Computed properties of Co2CuAl2 (R3m)

Co2CuAl2 was modelled from Ag2CuAl2 (R3m; itself made from Al by substitution) by replacing Ag by Co.

Structure relaxed by PBEsol in the program VASP. Also run on that structure: LAK (VASP). Relaxed separately: the machine-learned potential PET-OMat-S.

Computing times, on virtual CPUs of a shared server
Method | k-points | One run
PBEsol (VASP) | 14×14×14 | 6.9 min on 2 CPUs
LAK (VASP) | 14×14×14 | 24 min on 8 CPUs
PET-OMat-S | n/a | under 1 s on 1 CPU
One run is the wall time to compute the 5-atom cell from scratch, at fixed geometry with those k-points, plus any analysis of its bands, orbitals and charges, which differs between methods.

The plasma energy is the unscreened one, from the bands' slopes on the Fermi surface, which was sampled on a fine grid of its own, and not on the k-mesh. It is not the plasmon's energy, which is shifted by transitions between bands. Among metals that have been measured, Drude fits to optical data mostly come within 10% of such values for simple and noble metals. They are up to about 40% lower for transition metals and their compounds, and lower still for strongly correlated ones. The mean over directions is a root mean square. Bulk Co2CuAl2 was computed with parallel spins. At its relaxed geometry under PBEsol, one antiparallel start ends about 135 meV per magnetic atom higher, and no other order was tried.

data_Co2CuAl2
_symmetry_space_group_name_H-M 'R3m'
_symmetry_Int_Tables_number 160
_cell_length_a 2.648
_cell_length_b 2.648
_cell_length_c 30.663
_cell_angle_alpha 90
_cell_angle_beta 90
_cell_angle_gamma 120
loop_
_atom_site_label
_atom_site_fract_x
_atom_site_fract_y
_atom_site_fract_z
Al1 0 0 0.9931
Al2 0 0 0.4039
Cu1 0 0 0.8039
Co1 0 0 0.2029
Co2 0 0 0.5963

At 0 K, PET-OMat-S finds no imaginary vibration in a supercell of 80 atoms. In PBEsol it is unstable against its elements.

Formation energy (eV/atom): PBEsol gives 0.027, PET-OMat-S gives 0.008
Spin moment per atom (μB): PBEsol gives 0.57, LAK gives 0.72
Volume per atom (Å³): PBEsol gives 12.42, PET-OMat-S gives 12.83
Drude plasma energy (mean over directions), in eV: PBEsol gives 5.22

It has no band gap in PBEsol, and the states at the Fermi level are mainly Co d.